Relaxed structures: Sr3In7Ga4

One point defect at a time was put into Sr3In7Ga4: Sr-on-In antisite (5-fold site); In vacancy (4-fold site). The perfect cell has 28 atoms. Its lattice was held, and the atoms relaxed.

Sr3In7Ga4 (P-1), relaxed in r2SCAN+rVV10:
{"group": "P-1", "cell": {"a": 4.6, "b": 9.002, "c": 9.44, "alpha": 101.41, "beta": 103.96, "gamma": 104.78}, "sites": [["Ga", "2i", 0.2731, 0.4104, 0.1367], ["Ga", "2i", 0.3791, 0.036, 0.7267], ["In", "1h", 0.5, 0.5, 0.5], ["In", "2i", 0.2137, 0.7148, 0.7132], ["In", "2i", 0.2713, 0.107, 0.4323], ["In", "2i", 0.3651, 0.6894, 0.0399], ["Sr", "1a", 0, 0, 0], ["Sr", "2i", 0.006, 0.3212, 0.6905]]}

A neutral Sr-on-In antisite (5-fold site) in Sr3In7Ga4 (P-1), 28-atom cell, relaxed in r2SCAN (doubtful: a reported test of magnetic order or of stability may not show what is said of it):
28
Lattice="8.7692 2.3158 0.0671 0.0041 9.2477 -0.0119 2.4947 2.3017 8.8854" pbc="T T T"
Sr 5.765 8.37 0.052
In 3.021 2.111 0.233
In 2.731 7.102 0.226
Ga 5.626 2.356 1.005
Ga 1.16 2.173 2.213
In 7.117 4.589 2.347
Ga 1.037 6.943 2.29
In 7.106 9.753 2.533
Sr 3.71 4.843 2.615
Sr 3.65 9.178 2.915
Ga 6.339 7.124 3.118
In 9.07 6.867 3.571
In 8.967 11.632 3.844
In 5.574 2.462 4.29
In 2.273 2.316 4.836
In 2.054 7.012 5.035
In 4.959 6.914 5.373
Sr 7.483 9.069 5.809
Sr 7.569 4.725 6.118
In 4.106 4.318 6.33
Ga 10.142 6.903 6.286
In 3.959 9.485 6.374
Ga 9.936 11.68 6.504
Ga 5.772 11.468 7.272
Ga 5.953 6.987 8.024
In 8.628 7.108 8.473
Sr 2.834 6.752 8.689
Sr 11.207 4.625 8.805

A neutral Sr-on-In antisite (5-fold site) in Sr3In7Ga4 (P-1), 28-atom cell, relaxed in PBEsol (doubtful: a reported test of magnetic order or of stability may not show what is said of it):
28
Lattice="8.7057 2.2941 0.0449 0.0007 9.174 -0.0111 2.4543 2.283 8.7586" pbc="T T T"
Sr 5.704 8.404 0.029
In 2.991 2.051 0.225
In 2.761 7.027 0.214
Ga 5.619 2.354 0.827
Ga 1.157 2.178 2.188
Ga 1.021 6.895 2.238
In 7.051 4.422 2.393
In 7.023 9.73 2.504
Sr 3.658 4.762 2.564
Ga 6.272 7.043 2.893
Sr 3.61 9.09 2.87
In 8.969 6.812 3.517
In 8.935 11.526 3.783
In 5.459 2.414 4.268
In 2.277 2.298 4.798
In 2.053 6.922 4.956
In 4.97 6.846 5.199
Sr 7.435 9.003 5.728
Sr 7.516 4.681 6.023
Ga 10.01 6.841 6.226
In 4.037 4.353 6.28
In 3.921 9.344 6.289
Ga 9.856 11.569 6.421
Ga 5.69 11.375 7.125
Ga 5.864 6.881 7.869
In 8.512 7.192 8.416
Sr 2.425 2.3 8.606
Sr 2.748 6.734 8.609

A neutral Sr-on-In antisite (5-fold site) in Sr3In7Ga4 (P-1), 28-atom cell, relaxed in r2SCAN+rVV10 (doubtful: a reported test of magnetic order or of stability may not show what is said of it):
28
Lattice="8.7048 2.3022 0.0595 0.0021 9.2005 -0.0123 2.469 2.2889 8.8188" pbc="T T T"
Sr 5.729 8.326 0.049
In 2.994 2.096 0.226
In 2.715 7.066 0.221
Ga 5.589 2.337 0.969
Ga 1.151 2.16 2.195
In 7.058 4.541 2.343
Ga 1.022 6.908 2.266
In 7.042 9.713 2.519
Sr 3.678 4.813 2.588
Sr 3.621 9.127 2.88
Ga 6.287 7.083 3.069
In 9.001 6.827 3.54
In 8.904 11.568 3.811
In 5.514 2.443 4.265
In 2.261 2.304 4.801
In 2.037 6.975 4.994
In 4.925 6.877 5.317
Sr 7.429 9.023 5.769
Sr 7.51 4.701 6.065
Ga 10.058 6.868 6.241
In 4.069 4.308 6.288
In 3.928 9.429 6.32
Ga 9.854 11.622 6.457
Ga 5.726 11.411 7.21
Ga 5.894 6.947 7.957
In 8.553 7.081 8.415
Sr 2.79 6.726 8.631
Sr 11.123 4.601 8.73

A neutral In vacancy (4-fold site) in Sr3In7Ga4 (P-1), 28-atom cell, relaxed in r2SCAN (doubtful: the result may have an error that comes from the set-up or the analysis):
27
Lattice="8.7692 2.3158 0.0671 0.0041 9.2477 -0.0119 2.4947 2.3017 8.8854" pbc="T T T"
Sr 8.757 6.964 0.085
Sr 8.752 11.541 0.081
In 2.686 2.318 0.158
In 2.802 6.933 0.387
Ga 5.404 2.314 1.182
Ga 5.479 6.929 1.267
Ga 1.002 2.322 2.426
Ga 1.015 6.916 2.499
In 6.961 4.624 2.595
In 6.983 9.25 2.594
Sr 3.552 4.585 2.744
Sr 3.544 9.288 2.729
In 8.924 6.917 3.942
In 8.962 11.576 3.921
In 5.674 11.535 4.408
In 5.617 6.966 4.476
In 2.48 2.359 5.144
In 2.497 6.871 5.132
Sr 7.571 4.614 6.211
Sr 7.715 9.244 6.18
In 4.304 9.254 6.379
Ga 10.342 6.924 6.473
Ga 10.292 11.558 6.493
Ga 5.768 6.95 7.695
Ga 5.751 11.53 7.685
In 8.494 6.929 8.55
In 8.452 11.543 8.574

A neutral In vacancy (4-fold site) in Sr3In7Ga4 (P-1), 28-atom cell, relaxed in PBEsol (doubtful: the result may have an error that comes from the set-up or the analysis):
27
Lattice="8.7057 2.2941 0.0449 0.0007 9.174 -0.0111 2.4543 2.283 8.7586" pbc="T T T"
In 2.652 2.299 0.11
Sr 8.684 6.92 0.073
Sr 8.678 11.434 0.071
In 2.81 6.88 0.335
Ga 5.354 2.301 1.183
Ga 5.454 6.867 1.295
Ga 1.038 2.304 2.385
Ga 1.032 6.856 2.439
In 6.934 4.568 2.567
In 6.936 9.188 2.574
Sr 3.522 4.552 2.69
Sr 3.519 9.209 2.681
In 8.887 11.475 3.834
In 8.85 6.86 3.868
In 5.595 2.293 4.376
In 5.563 6.874 4.412
In 2.442 2.34 5.07
In 2.456 6.821 5.054
Sr 7.541 4.573 6.113
Sr 7.634 9.168 6.075
In 4.222 9.173 6.247
Ga 10.296 6.872 6.415
Ga 10.154 11.464 6.403
Ga 5.681 6.88 7.502
Ga 5.65 11.453 7.486
In 8.389 6.878 8.426
In 8.324 11.441 8.463

A neutral In vacancy (4-fold site) in Sr3In7Ga4 (P-1), 28-atom cell, relaxed in r2SCAN+rVV10 (doubtful: the result may have an error that comes from the set-up or the analysis):
27
Lattice="8.7048 2.3022 0.0595 0.0021 9.2005 -0.0123 2.469 2.2889 8.8188" pbc="T T T"
In 2.656 2.305 0.139
Sr 8.689 6.931 0.08
Sr 8.683 11.477 0.077
In 2.786 6.899 0.374
Ga 5.361 2.304 1.177
Ga 5.441 6.891 1.264
Ga 0.997 2.312 2.406
Ga 1.007 6.879 2.474
In 6.907 4.597 2.578
In 6.925 9.2 2.577
Sr 3.52 4.561 2.717
Sr 3.512 9.24 2.705
In 8.853 6.88 3.914
In 8.889 11.515 3.883
In 5.57 6.919 4.447
In 5.622 11.482 4.376
In 2.468 2.349 5.108
In 2.48 6.833 5.092
Sr 7.657 9.195 6.126
Sr 7.521 4.589 6.161
In 4.264 9.204 6.321
Ga 10.286 6.887 6.436
Ga 10.203 11.497 6.442
Ga 5.711 6.91 7.613
Ga 5.688 11.474 7.598
In 8.421 6.893 8.48
In 8.371 11.481 8.508
